Relaxed structures: KLiTa2O6

In KLiTa2O6, every K atom was replaced by Na, Rb or Cs. Each began in the structure of KLiTa2O6, and the atoms and the lattice relaxed within its symmetry.

KLiTa2O6 (R32), unstable to distortion according to a learned potential, relaxed in PBE (Quantum ESPRESSO):
{"group": "R32", "cell": {"a": 5.541, "c": 13.841}, "sites": [["K", "3b", 0, 0, 0.5], ["Li", "3a", 0, 0, 0], ["O", "9d", 0, 0.5751, 0], ["O", "9e", 0, 0.4692, 0.5], ["Ta", "6c", 0, 0, 0.2507]]}

NaLiTa2O6 (R32), unstable to distortion according to a learned potential, relaxed in PBE (Quantum ESPRESSO):
{"group": "R32", "cell": {"a": 5.39, "c": 13.722}, "sites": [["Li", "3a", 0, 0, 0], ["Na", "3b", 0, 0, 0.5], ["O", "9d", 0, 0.6043, 0], ["O", "9e", 0, 0.4252, 0.5], ["Ta", "6c", 0, 0, 0.2508]]}

RbLiTa2O6 (R32), unstable to distortion according to a learned potential, relaxed in PBE (Quantum ESPRESSO):
{"group": "R32", "cell": {"a": 5.629, "c": 13.904}, "sites": [["Li", "3a", 0, 0, 0], ["O", "9d", 0, 0.5473, 0], ["O", "9e", 0, 0.4856, 0.5], ["Rb", "3b", 0, 0, 0.5], ["Ta", "6c", 0, 0, 0.2503]]}

CsLiTa2O6 (Fm-3m), unstable to distortion according to a learned potential, relaxed in PBE (Quantum ESPRESSO):
{"group": "Fm-3m", "cell": {"a": 8.096}, "sites": [["Cs", "4b", 0, 0, 0.5], ["Li", "4a", 0, 0, 0], ["O", "24d", 0, 0.25, 0.25], ["Ta", "8c", 0.25, 0.25, 0.25]]}

RbLiTa2O6 (R32), held on the lattice of KLiTa2O6, relaxed in PBE (Quantum ESPRESSO):
{"group": "R32", "cell": {"a": 5.541, "c": 13.841}, "sites": [["Li", "3a", 0, 0, 0], ["O", "9d", 0, 0.5734, 0], ["O", "9e", 0, 0.4795, 0.5], ["Rb", "3b", 0, 0, 0.5], ["Ta", "6c", 0, 0, 0.2508]]}
